Computed properties of Zn2In2GaGe (P-1)

Zn2In2GaGe was built from ZnInGa (C2/m) by replacing 50% of the Ga by Ge in an ordered pattern, then rearranging the Ge and Ga atoms into a pattern of space group P-1.

How was it computed?
The geometry is from r2SCAN (our DFT code, 500 eV cutoff) under symmetry constraints. Values from PBEsol (our DFT code) and the machine-learned potential PET-OMAD-S follow a separate relaxation.

Computing times, on virtual CPUs of a shared Intel Xeon server
Method | k-points | One run
r2SCAN (our DFT code) | 6×5×4 | 2.9 min on 2 CPUs
r2SCAN (GPAW) | 6×5×4 | not given
PBEsol (our DFT code) | 6×5×4 | 3.4 min on 1 CPU
r2SCAN+SOC (our DFT code) | 6×5×4 | 5.3 min on 4 CPUs
HSE06 (our DFT code) | 6×5×4 | 6.1 min on 6 CPUs
PET-OMAD-S | n/a | under 1 s on 1 CPU
One run is the wall time to compute the 12-atom cell from scratch, at fixed geometry with those k-points, plus any analysis of its bands, orbitals and charges, which differs between methods.

The density of states is a broadened average over interpolated bands, and can be 20% or more from the value at the Fermi level itself. The k-mesh alone can make changes of about 3% in the density of states, so its trend here is hardly resolved.

Where are the atoms?
data_Zn2In2GaGe
_symmetry_space_group_name_H-M 'P-1'
_symmetry_Int_Tables_number 2
_cell_length_a 5.495
_cell_length_b 6.356
_cell_length_c 7.464
_cell_angle_alpha 101.39
_cell_angle_beta 104.84
_cell_angle_gamma 101.44
loop_
_atom_site_label
_atom_site_fract_x
_atom_site_fract_y
_atom_site_fract_z
Zn1 0.2806 0.3181 0.1731
Zn2 0.2314 0.696 0.3402
Ge1 0.5605 0.0524 0.3113
Ga1 0.0503 0.0532 0.8255
In1 0.7263 0.3437 0.044
In2 0.2207 0.333 0.5435

What does the calculation predict?
Formation energy (eV/atom): r2SCAN gives 0.114, PBEsol gives 0.070, PET-OMAD-S gives 0.065
Volume per atom (Å³): r2SCAN gives 19.86, PBEsol gives 19.48, PET-OMAD-S gives 19.52
Bulk modulus (GPa): PBEsol gives 60, PET-OMAD-S gives 56
Density of states within 0.4 eV of E_F (states/eV per atom): r2SCAN gives 0.34, PBEsol gives 0.37

It has no band gap in r2SCAN. It has none in HSE06 either.

What is known of its stability?
At 0 K, PBEsol finds no imaginary vibration at the zone centre. In r2SCAN another ordering, of space group P1, lies 5 meV/atom lower.